Relaxed structures: HfPtSi

In HfPtSi, every Hf atom was replaced by Ti or Zr. Each began in the structure of HfPtSi, and the atoms and the lattice relaxed within its symmetry.

HfPtSi (F-43m), relaxed in revTPSS (VASP):
{"group": "F-43m", "cell": {"a": 6.038}, "sites": [["Hf", "4a", 0, 0, 0], ["Pt", "4d", 0.25, 0.25, 0.75], ["Si", "4b", 0, 0, 0.5]]}

HfPtSi (F-43m), relaxed in vdW-DF-cx (SIESTA):
{"group": "F-43m", "cell": {"a": 6.073}, "sites": [["Hf", "4a", 0, 0, 0], ["Pt", "4d", 0.25, 0.25, 0.75], ["Si", "4b", 0, 0, 0.5]]}

TiPtSi (F-43m), relaxed in revTPSS (VASP):
{"group": "F-43m", "cell": {"a": 5.847}, "sites": [["Pt", "4d", 0.25, 0.25, 0.75], ["Si", "4b", 0, 0, 0.5], ["Ti", "4a", 0, 0, 0]]}

TiPtSi (F-43m), relaxed in vdW-DF-cx (SIESTA):
{"group": "F-43m", "cell": {"a": 5.871}, "sites": [["Pt", "4d", 0.25, 0.25, 0.75], ["Si", "4b", 0, 0, 0.5], ["Ti", "4a", 0, 0, 0]]}

ZrPtSi (F-43m), relaxed in LDA (VASP):
{"group": "F-43m", "cell": {"a": 6.046}, "sites": [["Pt", "4d", 0.25, 0.25, 0.75], ["Si", "4b", 0, 0, 0.5], ["Zr", "4a", 0, 0, 0]]}

ZrPtSi (F-43m), relaxed in revTPSS (VASP):
{"group": "F-43m", "cell": {"a": 6.08}, "sites": [["Pt", "4d", 0.25, 0.25, 0.75], ["Si", "4b", 0, 0, 0.5], ["Zr", "4a", 0, 0, 0]]}

ZrPtSi (F-43m), relaxed in vdW-DF-cx (SIESTA):
{"group": "F-43m", "cell": {"a": 6.099}, "sites": [["Pt", "4d", 0.25, 0.25, 0.75], ["Si", "4b", 0, 0, 0.5], ["Zr", "4a", 0, 0, 0]]}

TiPtSi (F-43m), held on the lattice of HfPtSi, relaxed in PBEsol (Quantum ESPRESSO):
{"group": "F-43m", "cell": {"a": 6.049}, "sites": [["Pt", "4d", 0.25, 0.25, 0.75], ["Si", "4b", 0, 0, 0.5], ["Ti", "4a", 0, 0, 0]]}

TiPtSi (F-43m), held on the lattice of HfPtSi, relaxed in revTPSS (VASP):
{"group": "F-43m", "cell": {"a": 6.038}, "sites": [["Pt", "4d", 0.25, 0.25, 0.75], ["Si", "4b", 0, 0, 0.5], ["Ti", "4a", 0, 0, 0]]}

TiPtSi (F-43m), held on the lattice of HfPtSi, relaxed in vdW-DF-cx (SIESTA):
{"group": "F-43m", "cell": {"a": 6.073}, "sites": [["Pt", "4d", 0.25, 0.25, 0.75], ["Si", "4b", 0, 0, 0.5], ["Ti", "4a", 0, 0, 0]]}
